Relaxed structures: MgSiP2

Films of MgSiP2 with (110) faces were cut to different thicknesses. Each has the bulk's composition, and bare surfaces. Indices refer to the conventional cell of the ordered crystal (I-42d). The in-plane lattice was held at the bulk's, and all atoms relaxed.

The (110) surface of MgSiP2 (I-42d), 4.1 Å film, relaxed in PBEsol (VASP):
8
Lattice="6.4673 -0.0011 0 -1.381 6.3181 0 0 0 15.374" pbc="T T F"
P 3.567 2.094 6.191
P 0.087 5.413 6.874
Si 3.338 0.271 7.255
Mg 1.909 3.277 7.647
Mg 5.143 3.277 7.727
Si 0.104 0.271 8.118
P 3.321 5.413 8.5
P 0.334 2.094 9.183

The (110) surface of MgSiP2 (I-42d), 8.1 Å film, relaxed in PBEsol (VASP):
16
Lattice="6.4673 -0.0011 0 -1.381 6.3181 0 0 0 19.4294" pbc="T T F"
P 3.393 2.241 6.274
P -0.308 5.77 6.677
Mg 5.617 3.248 6.981
Si 3.09 0.317 7.13
P 3.025 5.502 8.512
Mg 2.639 2.962 8.622
Si -1.298 6.24 8.625
P 0.261 2.147 8.943
P -0.429 5.306 10.486
Si -0.607 3.081 10.804
Mg 1.949 6.121 10.807
P 3.716 2.343 10.918
Si 2.4 3.476 12.299
Mg 6.308 0.089 12.448
P 0.383 2.611 12.753
P 2.702 5.401 13.155

The (110) surface of MgSiP2 (I-42d), 12.2 Å film, relaxed in PBEsol (VASP):
24
Lattice="6.4673 -0.0011 0 -1.381 6.3181 0 0 0 23.4848" pbc="T T F"
P 3.357 2.299 6.25
P -0.316 5.789 6.732
Mg 5.588 3.263 6.988
Si 3.078 0.377 7.115
P 3.014 5.544 8.468
Mg 2.581 3.038 8.587
Si -1.31 6.253 8.681
P 0.24 2.161 8.95
P -0.454 5.324 10.558
Mg 1.926 6.221 10.714
P 3.658 2.44 10.834
Si -0.656 3.091 10.786
P 0.425 2.441 12.651
Si 2.578 3.09 12.699
Mg -1.307 6.222 12.771
P 2.78 5.324 12.926
P 3.474 2.16 14.535
Si 1.924 6.253 14.804
Mg -0.653 3.039 14.898
P -0.22 5.544 15.016
Si 6.312 0.377 16.369
Mg 2.354 3.264 16.496
P 2.918 5.788 16.753
P 0.124 2.3 17.235

The (110) surface of MgSiP2 (I-42d), 16.2 Å film, relaxed in PBEsol (VASP):
32
Lattice="6.4673 -0.0011 0 -1.381 6.3181 0 0 0 27.5403" pbc="T T F"
P 3.341 2.32 6.264
P -0.336 5.817 6.714
Mg 5.576 3.294 6.972
Si 3.06 0.393 7.116
P 2.998 5.56 8.472
Mg 2.585 3.045 8.618
Si -1.328 6.281 8.665
P 0.226 2.19 8.929
P -0.475 5.357 10.543
Mg 1.916 6.22 10.727
Si -0.661 3.123 10.765
P 3.663 2.438 10.874
P 0.424 2.463 12.614
Si 2.58 3.08 12.746
Mg -1.352 6.28 12.735
P 2.775 5.312 12.941
P 3.465 2.153 14.599
Mg -0.662 3.121 14.805
Si 1.89 6.239 14.795
P -0.266 5.622 14.926
P 2.973 5.597 16.667
Mg 2.607 3.061 16.813
Si -1.351 6.282 16.775
P 0.216 2.198 16.997
P -0.464 5.349 18.611
Si -0.637 3.122 18.875
Mg 1.894 6.204 18.922
P 3.688 2.401 19.069
Si 2.369 3.552 20.424
Mg 6.266 0.135 20.568
P 0.355 2.658 20.826
P 2.65 5.479 21.276
